Relaxed structures: AgCu2Sn

Hydrostatic pressure was applied to AgCu2Sn. The atoms and the lattice relaxed at each pressure.

AgCu2Sn (R3m), at 2 GPa, relaxed in r2SCAN (VASP):
{"group": "R3m", "cell": {"a": 4.435, "c": 21.876}, "sites": [["Ag", "3a", 0, 0, 0.372], ["Ag", "3a", 0, 0, 0.7547], ["Cu", "3a", 0, 0, 0.1288], ["Cu", "3a", 0, 0, 0.2459], ["Cu", "3a", 0, 0, 0.6237], ["Cu", "3a", 0, 0, 0.8765], ["Sn", "3a", 0, 0, 0.5042], ["Sn", "3a", 0, 0, 0.9942]]}

AgCu2Sn (R3m), at 2 GPa, relaxed in PBEsol (VASP):
{"group": "R3m", "cell": {"a": 4.408, "c": 21.681}, "sites": [["Ag", "3a", 0, 0, 0.3721], ["Ag", "3a", 0, 0, 0.7545], ["Cu", "3a", 0, 0, 0.1281], ["Cu", "3a", 0, 0, 0.246], ["Cu", "3a", 0, 0, 0.624], ["Cu", "3a", 0, 0, 0.8765], ["Sn", "3a", 0, 0, 0.504], ["Sn", "3a", 0, 0, 0.9948]]}

AgCu2Sn (R3m), at 4 GPa, relaxed in r2SCAN (VASP):
{"group": "R3m", "cell": {"a": 4.412, "c": 21.755}, "sites": [["Ag", "3a", 0, 0, 0.3721], ["Ag", "3a", 0, 0, 0.7546], ["Cu", "3a", 0, 0, 0.1286], ["Cu", "3a", 0, 0, 0.2459], ["Cu", "3a", 0, 0, 0.6237], ["Cu", "3a", 0, 0, 0.8765], ["Sn", "3a", 0, 0, 0.5042], ["Sn", "3a", 0, 0, 0.9943]]}

AgCu2Sn (R3m), at 4 GPa, relaxed in PBEsol (VASP):
{"group": "R3m", "cell": {"a": 4.386, "c": 21.568}, "sites": [["Ag", "3a", 0, 0, 0.3722], ["Ag", "3a", 0, 0, 0.7544], ["Cu", "3a", 0, 0, 0.128], ["Cu", "3a", 0, 0, 0.246], ["Cu", "3a", 0, 0, 0.624], ["Cu", "3a", 0, 0, 0.8765], ["Sn", "3a", 0, 0, 0.504], ["Sn", "3a", 0, 0, 0.9949]]}

AgCu2Sn (R3m), at 8 GPa, relaxed in r2SCAN (VASP):
{"group": "R3m", "cell": {"a": 4.371, "c": 21.542}, "sites": [["Ag", "3a", 0, 0, 0.2454], ["Ag", "3a", 0, 0, 0.6279], ["Cu", "3a", 0, 0, 0.1235], ["Cu", "3a", 0, 0, 0.3762], ["Cu", "3a", 0, 0, 0.754], ["Cu", "3a", 0, 0, 0.8716], ["Sn", "3a", 0, 0, 0.0055], ["Sn", "3a", 0, 0, 0.4958]]}

AgCu2Sn (R3m), at 8 GPa, relaxed in PBEsol (VASP):
{"group": "R3m", "cell": {"a": 4.346, "c": 21.368}, "sites": [["Ag", "3a", 0, 0, 0.3722], ["Ag", "3a", 0, 0, 0.7544], ["Cu", "3a", 0, 0, 0.1277], ["Cu", "3a", 0, 0, 0.2461], ["Cu", "3a", 0, 0, 0.6241], ["Cu", "3a", 0, 0, 0.8766], ["Sn", "3a", 0, 0, 0.504], ["Sn", "3a", 0, 0, 0.9949]]}
